Relaxed structures: ZrTi2VSi4

Hydrostatic pressure was applied to ZrTi2VSi4. The atoms and the lattice relaxed at each pressure.

ZrTi2VSi4 (Pmm2), at 4 GPa, relaxed in PBEsol (Quantum ESPRESSO):
{"group": "Pmm2", "cell": {"a": 3.563, "b": 7.29, "c": 4.484}, "sites": [["Si", "2g", 0, 0.2371, 0.6117], ["Si", "2h", 0.5, 0.2523, 0.0099], ["Ti", "1a", 0, 0, 0.1061], ["Ti", "1c", 0.5, 0, 0.5867], ["V", "1b", 0, 0.5, 0.9892], ["Zr", "1d", 0.5, 0.5, 0.4808]]}

ZrTi2VSi4 (Pmm2), at 8 GPa, relaxed in PBEsol (Quantum ESPRESSO):
{"group": "Pmm2", "cell": {"a": 3.546, "b": 7.249, "c": 4.413}, "sites": [["Si", "2g", 0, 0.2373, 0.608], ["Si", "2h", 0.5, 0.2513, 0.0127], ["Ti", "1a", 0, 0, 0.1043], ["Ti", "1c", 0.5, 0, 0.5833], ["V", "1b", 0, 0.5, 0.9929], ["Zr", "1d", 0.5, 0.5, 0.4839]]}

ZrTi2VSi4 (started in Pmm2), at 16 GPa, relaxed in PBEsol (Quantum ESPRESSO):
{"group": "Pmmm", "cell": {"a": 3.51, "b": 4.036, "c": 7.507}, "sites": [["Si", "2q", 0, 0, 0.2414], ["Si", "2t", 0.5, 0.5, 0.2463], ["Ti", "1b", 0.5, 0, 0], ["Ti", "1e", 0, 0.5, 0], ["V", "1g", 0, 0.5, 0.5], ["Zr", "1d", 0.5, 0, 0.5]]}
